Relaxed structures: ZrMo2

One point defect at a time was put into strained ZrMo2: Zr vacancy; Zr-on-Mo antisite. The perfect cell has 24 atoms. Its lattice was held, and the atoms relaxed.

ZrMo2 (I41/amd), under -0.8% of biaxial strain in the (001) plane, relaxed in PBEsol:
{"group": "I4_1/amd", "origin": 2, "cell": {"a": 5.282, "c": 7.603}, "sites": [["Mo", "8d", 0, 0, 0.5], ["Zr", "4a", 0, 0.25, 0.875]]}

A neutral Zr vacancy in ZrMo2 (I41/amd), under -0.8% of biaxial strain in the (001) plane, 24-atom cell, relaxed in PBEsol:
{"group": "I-42m", "cell": {"a": 7.47, "c": 15.207}, "sites": [["Mo", "8i", 0.1247, 0.1247, 0.3121], ["Mo", "8i", 0.1251, 0.1251, 0.8135], ["Mo", "16j", 0.1238, 0.3729, 0.4377], ["Zr", "2a", 0, 0, 0], ["Zr", "4d", 0, 0.5, 0.25], ["Zr", "8i", 0.2476, 0.2476, 0.624]]}

A neutral Zr-on-Mo antisite in ZrMo2 (I41/amd), under -0.8% of biaxial strain in the (001) plane, 24-atom cell, relaxed in PBEsol:
{"group": "C2/m", "cell": {"a": 10.564, "b": 10.564, "c": 9.258, "beta": 124.79}, "sites": [["Mo", "2b", 0, 0.5, 0], ["Mo", "4f", 0.25, 0.25, 0.5], ["Mo", "4h", 0, 0.2494, 0.5], ["Mo", "4i", 0.2437, 0.5, 0.9968], ["Mo", "8j", 0.2447, 0.3741, 0.7458], ["Mo", "8j", 0.2495, 0.1248, 0.7496], ["Zr", "2a", 0, 0, 0], ["Zr", "4i", 0.0637, 0, 0.3793], ["Zr", "4i", 0.0641, 0.5, 0.3752], ["Zr", "8j", 0.0625, 0.2521, 0.8736]]}
